Relaxed structures: SnPt3Se8

In SnPt3Se8, every Se atom was replaced by S or Te. Each began in the structure of SnPt3Se8, and the atoms and the lattice relaxed within its symmetry.

SnPt3Se8 (P-3m1), relaxed in rev-vdW-DF2 (VASP):
{"group": "P-3m1", "cell": {"a": 3.802, "c": 21.084}, "sites": [["Pt", "1a", 0, 0, 0], ["Pt", "2c", 0, 0, 0.2343], ["Se", "2d", "1/3", "2/3", 0.0608], ["Se", "2d", "1/3", "2/3", 0.2955], ["Se", "2d", "1/3", "2/3", 0.5773], ["Se", "2d", "1/3", "2/3", 0.8261], ["Sn", "1b", 0, 0, 0.5]]}

SnPt3S8 (P-3m1), relaxed in r2SCAN+D3(BJ) (VASP):
{"group": "P-3m1", "cell": {"a": 3.575, "c": 21.255}, "sites": [["Pt", "1a", 0, 0, 0], ["Pt", "2c", 0, 0, 0.2357], ["S", "2d", "1/3", "2/3", 0.0569], ["S", "2d", "1/3", "2/3", 0.2929], ["S", "2d", "1/3", "2/3", 0.5702], ["S", "2d", "1/3", "2/3", 0.821], ["Sn", "1b", 0, 0, 0.5]]}

SnPt3S8 (P-3m1), relaxed in rev-vdW-DF2 (VASP):
{"group": "P-3m1", "cell": {"a": 3.607, "c": 20.643}, "sites": [["Pt", "1a", 0, 0, 0], ["Pt", "2c", 0, 0, 0.2335], ["S", "2d", "1/3", "2/3", 0.0586], ["S", "2d", "1/3", "2/3", 0.2924], ["S", "2d", "1/3", "2/3", 0.5733], ["S", "2d", "1/3", "2/3", 0.8249], ["Sn", "1b", 0, 0, 0.5]]}

SnPt3Te8 (P-3m1), relaxed in r2SCAN+D3(BJ) (VASP):
{"group": "P-3m1", "cell": {"a": 4.068, "c": 21.876}, "sites": [["Pt", "1a", 0, 0, 0], ["Pt", "2c", 0, 0, 0.2378], ["Sn", "1b", 0, 0, 0.5], ["Te", "2d", "1/3", "2/3", 0.0615], ["Te", "2d", "1/3", "2/3", 0.3004], ["Te", "2d", "1/3", "2/3", 0.5828], ["Te", "2d", "1/3", "2/3", 0.8226]]}

SnPt3Te8 (P-3m1), relaxed in rev-vdW-DF2 (VASP):
{"group": "P-3m1", "cell": {"a": 4.103, "c": 21.731}, "sites": [["Pt", "1a", 0, 0, 0], ["Pt", "2c", 0, 0, 0.2387], ["Sn", "1b", 0, 0, 0.5], ["Te", "2d", "1/3", "2/3", 0.0622], ["Te", "2d", "1/3", "2/3", 0.3023], ["Te", "2d", "1/3", "2/3", 0.5864], ["Te", "2d", "1/3", "2/3", 0.8224]]}

SnPt3S8 (P-3m1), held on the lattice of SnPt3Se8, relaxed in r2SCAN+D3(BJ) (VASP):
{"group": "P-3m1", "cell": {"a": 3.752, "c": 21.93}, "sites": [["Pt", "1a", 0, 0, 0], ["Pt", "2c", 0, 0, 0.2252], ["S", "2d", "1/3", "2/3", 0.0514], ["S", "2d", "1/3", "2/3", 0.2769], ["S", "2d", "1/3", "2/3", 0.5656], ["S", "2d", "1/3", "2/3", 0.826], ["Sn", "1b", 0, 0, 0.5]]}

SnPt3S8 (P-3m1), held on the lattice of SnPt3Se8, relaxed in rev-vdW-DF2 (VASP):
{"group": "P-3m1", "cell": {"a": 3.802, "c": 21.085}, "sites": [["Pt", "1a", 0, 0, 0], ["Pt", "2c", 0, 0, 0.2238], ["S", "2d", "1/3", "2/3", 0.0531], ["S", "2d", "1/3", "2/3", 0.277], ["S", "2d", "1/3", "2/3", 0.5691], ["S", "2d", "1/3", "2/3", 0.8291], ["Sn", "1b", 0, 0, 0.5]]}
